Computed properties of KNa2As (Fm-3m)

KNa2As was built from KNa2Sb (Fm-3m) by replacing Sb by As.

We optimised the atoms and lattice with plane-wave PBEsol in VASP, keeping the symmetry. We then ran G0W0@PBE (ABINIT) on the result.

Computing times, on virtual CPUs of a shared Intel Xeon server
Method | k-points | One run
PBEsol (VASP) | 6×6×6 | not given
SCAN (GPAW) | 6×6×6 | 45 s on 2 CPUs
B3PW91 (PySCF) | 3×3×3 | not given
G0W0@PBE (ABINIT) | 3×3×3 | not given
One run is the wall time to compute the 4-atom cell from scratch, at fixed geometry with those k-points, plus any analysis of its bands, orbitals and charges, which differs between methods.

The G0W0@PBE gap is rough, as its k-mesh is coarse. For the thermal conductivity, force constants were fitted to randomly displaced supercells, with k-meshes of their own, for the phonons' Boltzmann equation with three-phonon, four-phonon and isotope scattering. The crystal is perfect, ordered and at its 0 K volume, and conduction by electrons is left out. With PBEsol, half of 51 measured crystals came within a fifth and nine in ten within a factor of 1.7, not counting the softest and most anharmonic, for which no value is given. Heat that tunnels between modes is added, by Wigner's formula. For soft crystals, as here, the conductivity has typically come out a fifth too low. A random alloy can conduct several times less than an ordered one.

The crystal is cubic (Fm-3m). Its primitive cell in extended XYZ format, in Å:
4
Lattice="0 3.6643 3.6643 3.6643 0 3.6643 3.6643 3.6643 0" pbc="T T T"
Na 1.832 1.832 1.832
Na 5.496 5.496 5.496
K 3.664 3.664 3.664
As 0 0 0

At 0 K, PBEsol finds no imaginary vibration at the zone centre.

Band gap (eV): PBEsol gives 0.53, G0W0@PBE gives 1.17
Formation energy (eV/atom): PBEsol gives −0.362
Volume per atom (Å³): PBEsol gives 24.60
Mean lattice thermal conductivity at 300 K (W/(m K)): PBEsol gives 0.827

In PBEsol the gap is direct; the valence edge is mainly As p; the conduction edge is mainly As s and Na s. The hybrid B3PW91 in the program PySCF disagrees on the band gap, giving 1.82 eV. Local-orbital PBEsol+D3(BJ) in the program SIESTA disagrees on the formation energy, giving −0.510 eV/atom.